Relaxed structures: Co3NiSi8

In Co3NiSi8, one Ni atom in 4 was replaced by Cu, Ag or Pt. All runs used one cell of 48 atoms, in which the atoms and the lattice relaxed.

Cu substituting for Ni in Co3NiSi8 (Pm-3m), 1 in 4, relaxed in r2SCAN (VASP):
{"group": "Im-3m", "cell": {"a": 10.66}, "sites": [["Co", "24h", 0, 0.2499, 0.2499], ["Cu", "2a", 0, 0, 0], ["Ni", "6b", 0, 0, 0.5], ["Si", "16f", 0.1285, 0.1285, 0.1285], ["Si", "48k", 0.1254, 0.374, 0.374]]}

Cu substituting for Ni in Co3NiSi8 (Pm-3m), 1 in 4, relaxed in PBEsol (GPAW):
{"group": "Im-3m", "cell": {"a": 10.686}, "sites": [["Co", "24h", 0, 0.2499, 0.2499], ["Cu", "2a", 0, 0, 0], ["Ni", "6b", 0, 0, 0.5], ["Si", "16f", 0.1284, 0.1284, 0.1284], ["Si", "48k", 0.1254, 0.3741, 0.3741]]}

Ag substituting for Ni in Co3NiSi8 (Pm-3m), 1 in 4, relaxed in r2SCAN (VASP):
{"group": "Im-3m", "cell": {"a": 10.71}, "sites": [["Ag", "2a", 0, 0, 0], ["Co", "24h", 0, 0.251, 0.251], ["Ni", "6b", 0, 0, 0.5], ["Si", "16f", 0.135, 0.135, 0.135], ["Si", "48k", 0.1248, 0.3745, 0.3745]]}

Ag substituting for Ni in Co3NiSi8 (Pm-3m), 1 in 4, relaxed in PBEsol (GPAW):
{"group": "Im-3m", "cell": {"a": 10.733}, "sites": [["Ag", "2a", 0, 0, 0], ["Co", "24h", 0, 0.2511, 0.2511], ["Ni", "6b", 0, 0, 0.5], ["Si", "16f", 0.1344, 0.1344, 0.1344], ["Si", "48k", 0.1248, 0.3746, 0.3746]]}
